Relaxed structures: AgCrO3F

Sheets with different numbers of (001) layers were taken from layered AgCrO3F, stacked as in the bulk. Indices refer to the conventional cell of the ordered crystal (C2/m). Each sheet stands free in vacuum, and its atoms and in-plane lattice relaxed.

AgCrO3F (C2/m), relaxed in r2SCAN+rVV10 (our DFT code):
{"group": "C2/m", "cell": {"a": 9.04, "b": 7.571, "c": 4.837, "beta": 96.42}, "sites": [["Ag", "4g", 0, 0.2346, 0], ["Cr", "4i", 0.2207, 0.5, 0.5868], ["F", "4i", 0.1982, 0.5, 0.221], ["O", "4i", 0.1066, 0, 0.281], ["O", "8j", 0.1391, 0.3258, 0.6843]]}

A sheet of AgCrO3F (C2/m), 1 layer, relaxed in HSE06+D3 (VASP):
12
Lattice="6.5785 0.1858 0 -1.013 6.5027 0 0 0 20.5592" pbc="T T F"
F 4.733 1.722 6.985
Cr 4.493 1.921 8.676
O 3.023 1.447 9.057
O 4.692 3.453 9.057
O 5.574 1.021 9.473
Ag 1.144 1.375 10.28
Ag 4.422 5.314 10.28
O -0.009 5.667 11.086
O 0.873 3.236 11.503
O 2.543 5.242 11.503
Cr 1.073 4.767 11.883
F 0.833 4.967 13.574

A sheet of AgCrO3F (C2/m), 1 layer, relaxed in rVV10 (our DFT code):
12
Lattice="6.6638 0.2313 0 -0.9839 6.5948 0 0 0 20.5592" pbc="T T F"
F 4.901 1.698 7.106
Cr 4.549 1.991 8.789
O 3.026 1.52 9.111
O 4.735 3.574 9.111
O 5.608 1.109 9.715
Ag 1.145 1.376 10.28
Ag 4.535 5.45 10.28
O 0.071 5.717 10.845
O 0.945 3.252 11.448
O 2.653 5.306 11.448
Cr 1.131 4.835 11.77
F 0.779 5.128 13.453

A sheet of AgCrO3F (C2/m), 1 layer, relaxed in r2SCAN+D3(BJ) (our DFT code):
12
Lattice="6.5845 0.2077 0 -0.9926 6.5125 0 0 0 20.5592" pbc="T T F"
F 4.806 1.687 7.123
Cr 4.493 1.948 8.793
O 2.997 1.48 9.132
O 4.681 3.504 9.132
O 5.553 1.066 9.67
Ag 1.126 1.353 10.28
Ag 4.466 5.367 10.28
O 0.038 5.655 10.889
O 0.911 3.216 11.427
O 2.595 5.24 11.427
Cr 1.099 4.772 11.766
F 0.786 5.033 13.436

A sheet of AgCrO3F (C2/m), 2 layers, relaxed in HSE06+D3 (VASP):
24
Lattice="6.2631 -0.0033 0 -1.1417 6.1582 0 0 0 25.4373" pbc="T T F"
F 4.571 1.405 6.702
Cr 4.338 1.598 8.392
O 2.868 1.12 8.777
O 4.541 3.131 8.777
O 5.424 0.695 9.175
Ag 1.188 1.329 10.221
Ag 4.031 4.745 10.221
O -0.302 5.459 11.524
F 3.862 1.995 11.597
O 0.605 3.009 11.599
O 2.273 5.013 11.599
Cr 0.852 4.499 12.097
Cr 3.868 1.99 13.34
O 2.447 1.476 13.839
O 4.115 3.481 13.839
F 0.858 4.494 13.84
O 5.022 1.03 13.914
Ag 0.689 1.744 15.217
Ag 3.532 5.16 15.217
O -0.705 5.795 16.262
O 0.178 3.358 16.66
O 1.852 5.369 16.66
Cr 0.381 4.891 17.045
F 0.149 5.084 18.735

A sheet of AgCrO3F (C2/m), 2 layers, relaxed in rVV10 (our DFT code):
24
Lattice="6.1899 -0.2104 0 -1.3321 6.0485 0 0 0 25.4373" pbc="T T F"
F 4.562 1.144 6.724
Cr 4.289 1.371 8.425
O 2.774 0.884 8.793
O 4.493 2.949 8.793
O 5.381 0.463 9.268
Ag 1.223 1.276 10.297
Ag 3.826 4.403 10.297
F 3.638 1.913 11.487
O 0.408 2.857 11.625
O 2.123 4.918 11.625
O -0.511 5.366 11.677
Cr 0.691 4.365 12.176
Cr 3.759 1.812 13.261
O 4.961 0.812 13.76
O 2.327 1.26 13.813
O 4.042 3.321 13.813
F 0.811 4.265 13.951
Ag 0.624 1.774 15.14
Ag 3.226 4.902 15.14
O -0.931 5.715 16.17
O -0.043 3.228 16.645
O 1.675 5.294 16.645
Cr 0.161 4.806 17.013
F -0.112 5.034 18.714

A sheet of AgCrO3F (C2/m), 2 layers, relaxed in r2SCAN+D3(BJ) (our DFT code):
24
Lattice="6.0888 -0.1866 0 -1.2902 5.9535 0 0 0 25.4373" pbc="T T F"
F 4.497 1.138 6.787
Cr 4.23 1.36 8.465
O 2.737 0.881 8.83
O 4.43 2.915 8.83
O 5.307 0.464 9.294
Ag 1.209 1.251 10.336
Ag 3.788 4.351 10.336
F 3.568 1.911 11.493
O 0.398 2.831 11.64
O 2.087 4.861 11.64
O -0.506 5.301 11.73
Cr 0.683 4.312 12.199
Cr 3.715 1.789 13.239
O 4.904 0.799 13.708
O 2.311 1.24 13.798
O 4 3.269 13.798
F 0.83 4.189 13.945
Ag 0.61 1.749 15.101
Ag 3.19 4.849 15.101
O -0.909 5.636 16.143
O -0.032 3.185 16.608
O 1.661 5.22 16.608
Cr 0.168 4.74 16.972
F -0.098 4.962 18.65

A sheet of AgCrO3F (C2/m), 2 layers, relaxed in r2SCAN+rVV10 (our DFT code):
24
Lattice="6.0537 -0.1866 0 -1.2839 5.9189 0 0 0 25.4373" pbc="T T F"
F 4.473 1.129 6.795
Cr 4.206 1.351 8.471
O 2.713 0.871 8.836
O 4.407 2.907 8.836
O 5.282 0.455 9.302
Ag 1.203 1.258 10.351
Ag 3.751 4.321 10.351
F 3.55 1.896 11.471
O 0.377 2.819 11.658
O 2.067 4.849 11.658
O -0.527 5.289 11.757
Cr 0.663 4.299 12.22
Cr 3.708 1.765 13.217
O 4.898 0.775 13.68
O 2.305 1.214 13.779
O 3.995 3.245 13.779
F 0.821 4.167 13.966
Ag 0.621 1.743 15.087
Ag 3.169 4.805 15.087
O -0.91 5.608 16.136
O -0.035 3.157 16.601
O 1.659 5.193 16.601
Cr 0.166 4.712 16.966
F -0.101 4.935 18.642
